Crystal record: TaZrCN (P4/mmm)

This crystal was built from TaNbCN (P4/mmm; itself made from NbN by substitution) by replacing Nb by Zr.

How was it computed?
The geometry is from PBEsol (Quantum ESPRESSO, 50 Ry cutoff) under symmetry constraints. Values from the machine-learned potential PET-OMat-S follow a separate relaxation.

Computing times, on virtual CPUs of a shared server
Method | k-points | One run
PBEsol (Quantum ESPRESSO) | 11×11×8 | 1.7 min on 1 CPU
PET-OMat-S | n/a | under 1 s on 1 CPU
One run is the wall time to compute the 4-atom cell from scratch, at fixed geometry with those k-points, plus any analysis of its bands, orbitals and charges, which differs between methods.

The density of states is a broadened average over interpolated bands, and can be 20% or more from the value at the Fermi level itself. The formation energy's elemental references include diamond-cubic C. The Fermi velocity is from interpolated bands, which at times puts it 10 to 20% too low.

Where are the atoms?
The crystal is tetragonal (P4/mmm). Its primitive cell in extended XYZ format, in Å:
4
Lattice="3.1675 0 0 0 3.1675 0 0 0 4.5291" pbc="T T T"
C 0 0 0
N 1.584 1.584 2.265
Zr 0 0 2.265
Ta 1.584 1.584 0

What is known of its stability?
At 0 K, PET-OMat-S finds no imaginary vibration in a supercell of 32 atoms.

What does the calculation predict?
Property | Method and value
Formation energy (eV/atom) | PBEsol gives −1.250, PET-OMat-S gives −1.166
Volume per atom (Å³) | PBEsol gives 11.36, PET-OMat-S gives 11.68
Bulk modulus (GPa) | PET-OMat-S gives 272
Density of states at E_F (states/eV per atom) | PBEsol gives 0.32
Mean Fermi velocity (10⁵ m/s) | PBEsol gives 8.9

It has no band gap in PBEsol, and the states at the Fermi level are mainly Ta d and Zr d.